Relaxed structures: AlB2N3

Hydrostatic pressure was applied to AlB2N3. The atoms and the lattice relaxed at each pressure.

AlB2N3 (C2/m), unstable to distortion according to a learned potential, relaxed in r2SCAN+rVV10 (VASP):
{"group": "C2/m", "cell": {"a": 13.719, "b": 2.661, "c": 8.12, "beta": 123.64}, "sites": [["Al", "4i", 0.2461, 0, 0.7382], ["B", "4i", 0.0698, 0.5, 0.3899], ["B", "4i", 0.0825, 0, 0.9111], ["N", "4i", 0.0342, 0.5, 0.8079], ["N", "4i", 0.1219, 0, 0.485], ["N", "4i", 0.1786, 0, 0.1101]]}

AlB2N3 (C2/m), unstable to distortion according to a learned potential, relaxed in rev-vdW-DF2 (Quantum ESPRESSO):
{"group": "C2/m", "cell": {"a": 13.735, "b": 2.673, "c": 8.132, "beta": 123.36}, "sites": [["Al", "4i", 0.2463, 0, 0.7384], ["B", "4i", 0.07, 0.5, 0.3899], ["B", "4i", 0.082, 0, 0.9102], ["N", "4i", 0.0339, 0.5, 0.8077], ["N", "4i", 0.1218, 0, 0.4843], ["N", "4i", 0.1781, 0, 0.1089]]}

AlB2N3 (C2/m), at 0.5 GPa, relaxed in r2SCAN+rVV10 (VASP):
{"group": "C2/m", "cell": {"a": 13.569, "b": 2.659, "c": 8.058, "beta": 123.11}, "sites": [["Al", "4i", 0.2461, 0, 0.7379], ["B", "4i", 0.0696, 0.5, 0.3897], ["B", "4i", 0.0827, 0, 0.9113], ["N", "4i", 0.0347, 0.5, 0.8078], ["N", "4i", 0.1219, 0, 0.4845], ["N", "4i", 0.1785, 0, 0.1104]]}

AlB2N3 (C2/m), at 0.5 GPa, relaxed in rev-vdW-DF2 (Quantum ESPRESSO):
{"group": "C2/m", "cell": {"a": 13.564, "b": 2.671, "c": 8.063, "beta": 122.75}, "sites": [["Al", "4i", 0.2463, 0, 0.7381], ["B", "4i", 0.0697, 0.5, 0.3898], ["B", "4i", 0.0823, 0, 0.9103], ["N", "4i", 0.0343, 0.5, 0.8075], ["N", "4i", 0.1217, 0, 0.484], ["N", "4i", 0.1779, 0, 0.1091]]}

AlB2N3 (C2/m), at 1 GPa, relaxed in r2SCAN+rVV10 (VASP):
{"group": "C2/m", "cell": {"a": 13.432, "b": 2.657, "c": 8.007, "beta": 122.65}, "sites": [["Al", "4i", 0.2461, 0, 0.7375], ["B", "4i", 0.0693, 0.5, 0.3895], ["B", "4i", 0.083, 0, 0.9115], ["N", "4i", 0.0352, 0.5, 0.8078], ["N", "4i", 0.1219, 0, 0.4841], ["N", "4i", 0.1784, 0, 0.1108]]}

AlB2N3 (C2/m), at 1 GPa, relaxed in rev-vdW-DF2 (Quantum ESPRESSO):
{"group": "C2/m", "cell": {"a": 13.413, "b": 2.669, "c": 8.004, "beta": 122.22}, "sites": [["Al", "4i", 0.2463, 0, 0.7376], ["B", "4i", 0.0695, 0.5, 0.3896], ["B", "4i", 0.0826, 0, 0.9106], ["N", "4i", 0.0348, 0.5, 0.8074], ["N", "4i", 0.1217, 0, 0.4834], ["N", "4i", 0.1779, 0, 0.1095]]}

AlB2N3 (C2/m), at 1.5 GPa, relaxed in r2SCAN+rVV10 (VASP):
{"group": "C2/m", "cell": {"a": 13.31, "b": 2.655, "c": 7.959, "beta": 122.21}, "sites": [["Al", "4i", 0.246, 0, 0.7371], ["B", "4i", 0.0691, 0.5, 0.3893], ["B", "4i", 0.0833, 0, 0.9117], ["N", "4i", 0.0356, 0.5, 0.8078], ["N", "4i", 0.1218, 0, 0.4837], ["N", "4i", 0.1784, 0, 0.1111]]}

AlB2N3 (C2/m), at 1.5 GPa, relaxed in rev-vdW-DF2 (Quantum ESPRESSO):
{"group": "C2/m", "cell": {"a": 13.278, "b": 2.667, "c": 7.952, "beta": 121.74}, "sites": [["Al", "4i", 0.2462, 0, 0.7371], ["B", "4i", 0.0692, 0.5, 0.3892], ["B", "4i", 0.0829, 0, 0.9109], ["N", "4i", 0.0354, 0.5, 0.8075], ["N", "4i", 0.1217, 0, 0.4829], ["N", "4i", 0.1778, 0, 0.1099]]}

AlB2N3 (C2/m), at 2 GPa, relaxed in r2SCAN+rVV10 (VASP):
{"group": "C2/m", "cell": {"a": 13.197, "b": 2.653, "c": 7.917, "beta": 121.82}, "sites": [["Al", "4i", 0.2458, 0, 0.7365], ["B", "4i", 0.0687, 0.5, 0.3888], ["B", "4i", 0.0837, 0, 0.9123], ["N", "4i", 0.0362, 0.5, 0.8081], ["N", "4i", 0.1216, 0, 0.483], ["N", "4i", 0.1784, 0, 0.1117]]}

AlB2N3 (C2/m), at 2 GPa, relaxed in rev-vdW-DF2 (Quantum ESPRESSO):
{"group": "C2/m", "cell": {"a": 13.15, "b": 2.665, "c": 7.906, "beta": 121.29}, "sites": [["Al", "4i", 0.2461, 0, 0.7365], ["B", "4i", 0.0688, 0.5, 0.3887], ["B", "4i", 0.0833, 0, 0.9113], ["N", "4i", 0.036, 0.5, 0.8077], ["N", "4i", 0.1215, 0, 0.4821], ["N", "4i", 0.1778, 0, 0.1105]]}
